Computed properties of Mg3HfSe2Br6 (P21/c)

This crystal was modelled from Hg3ZrSe2Br6 (P21/c) by replacing Zr by Hf, then replacing Hg by Mg.

Method
The geometry is from PBEsol (VASP, 450 eV cutoff) under symmetry constraints. Single-point runs followed with the hybrid HSE06 (VASP). Values from the machine-learned potential PET-OMat-S follow a separate relaxation.

Computing times, on virtual CPUs of a shared Intel Xeon server
Method | k-points | One run
PBEsol (VASP) | 3×3×2 | 4.3 min on 2 CPUs
r2SCAN (VASP) | 3×3×2 | 11 min on 4 CPUs
HSE06 (VASP) | 2×2×1 | 4.7 min on 8 CPUs
PET-OMat-S | n/a | under 1 s on 1 CPU
One run is the wall time to compute the 24-atom cell from scratch, at fixed geometry with those k-points, plus any analysis of its bands, orbitals and charges, which differs between methods.

An atom moved by 0.9 Å as the cell relaxed, so its bonds may not be those that it was built with. The relaxed crystal lies within 0.1 Å of the higher symmetry P-3m1. In a test of crystals so near a higher symmetry, about one in twenty had stopped over 1 meV per atom short of its minimum. The formation energy's elemental references include the Br2 molecule.

Properties
Property | Method and value
Band gap (eV) | PBEsol gives 1.70, HSE06 gives 2.68
Formation energy (eV/atom) | PBEsol gives −1.362, PET-OMat-S gives −1.364
Volume per atom (Å³) | PBEsol gives 27.75, PET-OMat-S gives 29.84
Bulk modulus (GPa) | PET-OMat-S gives 14
Harmonic-mean hole mass (m_e) | PBEsol gives 1.16

In PBEsol the gap is indirect; the valence edge is mainly Se p and Br p; the conduction edge is mainly Hf d.

Stability
At 0 K, PET-OMat-S finds a vibration that is very soft or unstable.

Structure
The crystal is monoclinic, P21/c (No. 14), with a = 6.469 Å, b = 7.712 Å, c = 13.352 Å, β = 90.0°. Its sites are Se 4e (0.817, 0.001, 0.1666); Br 4e (0.273, 0.740, 0.0802), 4e (0.274, 0.001, 0.3392), 4e (0.275, 0.258, 0.0804); Hf 2d (1/2, 0, 1/2); Mg 2a (0, 0, 0), 4e (0.000, 0.751, 0.2506). Hf has 6 Br at 2.60 Å; Mg has 4 Br at 2.87 to 2.88 and 2 Se at 2.52 Å.